In4Cd3 (R-3m)

This crystal was derived from In4Sn3 (R-3m) by replacing Sn by Cd.

How was it computed?
The geometry is from r2SCAN (VASP, 500 eV cutoff) under symmetry constraints. Values from PBEsol (VASP) and the machine-learned potential PET-OMat-S follow a separate relaxation.

Computing times, on virtual CPUs of a shared Intel Xeon server
Method | k-points | One run
r2SCAN (VASP) | 10×10×10 | 4.1 min on 6 CPUs
PBEsol (VASP) | 10×10×10 | 4 min on 2 CPUs
MS1 (VASP) | 10×10×10 | 5 min on 4 CPUs
PET-OMat-S | n/a | under 1 s on 1 CPU
One run is the wall time to compute the 7-atom cell from scratch, at fixed geometry with those k-points, plus any analysis of its bands, orbitals and charges, which differs between methods.

The cell's proportions changed by 74% as it relaxed. A machine-learned potential finds that this structure, once disturbed, distorts and gains at least 8 meV per atom. The density of states is a broadened average over interpolated bands, and can be 20% or more from the value at the Fermi level itself.

What does the calculation predict?
Property | Method and value
Formation energy (eV/atom) | r2SCAN gives 0.071, PBEsol gives 0.068, PET-OMat-S gives 0.022
Volume per atom (Å³) | r2SCAN gives 25.54, PBEsol gives 24.40, PET-OMat-S gives 26.05
Density of states at E_F (states/eV per atom) | r2SCAN gives 0.43, PBEsol gives 0.41

It has no band gap in r2SCAN, and the states at the Fermi level are mainly In p and In s. With 13×13×13 k-points in place of 10×10×10, r2SCAN gives a density of states at E_F of 0.39 states/eV per atom.

What is known of its stability?
At 0 K, PET-OMat-S finds almost no stiffness against one strain. In r2SCAN it is unstable against its elements.

Where are the atoms?
The crystal is trigonal (R-3m). Its primitive cell in extended XYZ format, in Å:
7
Lattice="2.4786 4.2931 0 -2.4786 4.2931 0 0 -2.8621 8.4006" pbc="T T T"
In 0 0 7.311
In 0 5.724 1.09
In 0 2.862 2.492
In 0 2.862 5.909
Cd 0 0 0
Cd 0 0 3.752
Cd 0 5.724 4.649